Computed properties of Ba2Sr8Mg (C2/m)

The starting structure is a calculated one from the Alexandria database (agm005952402).

How was it computed?
Our DFT code relaxed the cell in r2SCAN, with our DFT code's soft PAW datasets, plane waves to 500 eV, Gaussian smearing of 0.1 eV. That geometry also served for the hybrid HSE06 (our DFT code). A copy was also relaxed with PBEsol (our DFT code) and the machine-learned potential PET-MAD-S 1.6.

Computing times, on virtual CPUs of a shared AMD EPYC server
Method | k-points | One run
r2SCAN (our DFT code) | 5×5×4 | 95 s on 2 CPUs
r2SCAN (VASP) | 5×5×4 | not given
PBEsol (our DFT code) | 5×5×4 | 82 s on 1 CPU
r2SCAN+SOC (our DFT code) | 5×5×4 | 1.7 min on 6 CPUs
HSE06 (our DFT code) | 5×5×4 | 1.9 min on 8 CPUs
HSEsol (our DFT code) | 5×5×4 | 3.4 min on 8 CPUs
PET-MAD-S 1.6 | n/a | under 1 s on 1 CPU
One run is the wall time to compute the 11-atom cell from scratch, at fixed geometry with those k-points, plus any analysis of its bands, orbitals and charges, which differs between methods.

HSE06 tends to make a metal's bands too wide and its moments too large, so a GGA is often nearer to measurement. The density of states is a broadened average over interpolated bands, and can be 20% or more from the value at the Fermi level itself.

Where are the atoms?
data_Ba2Sr8Mg
_symmetry_space_group_name_H-M 'C2/m'
_symmetry_Int_Tables_number 12
_cell_length_a 19.961
_cell_length_b 6.556
_cell_length_c 10.119
_cell_angle_alpha 90
_cell_angle_beta 115.93
_cell_angle_gamma 90
loop_
_atom_site_label
_atom_site_fract_x
_atom_site_fract_y
_atom_site_fract_z
Mg1 0 0 0
Sr1 0.0827 0 0.4227
Sr2 0.8287 0 0.0953
Sr3 0.2785 0 0.3708
Sr4 0.4552 0 0.2844
Ba1 0.6242 0 0.1577

What does the calculation predict?
Property | r2SCAN | HSE06 | PBEsol | PET-MAD-S 1.6
Formation energy (eV/atom) | 0.032 | n/a | 0.022 | 0.025
Volume per atom (Å³) | 54.13 | n/a | 49.49 | 53.89
Bulk modulus (GPa) | n/a | n/a | 12 | 13
Density of states within 0.4 eV of E_F (states/eV per atom) | 1.35 | 1.17 | 1.35 | n/a
Shear modulus (GPa) | n/a | n/a | 6 | 5
Debye temperature from elasticity (K) | n/a | n/a | 129 | 123
Highest phonon at Γ (cm⁻¹) | n/a | n/a | 115 | 106

It has no band gap in r2SCAN. It has none in HSE06 or HSEsol either.

What is known of its stability?
At 0 K, PBEsol finds no imaginary vibration at the zone centre. In r2SCAN it is unstable against its elements.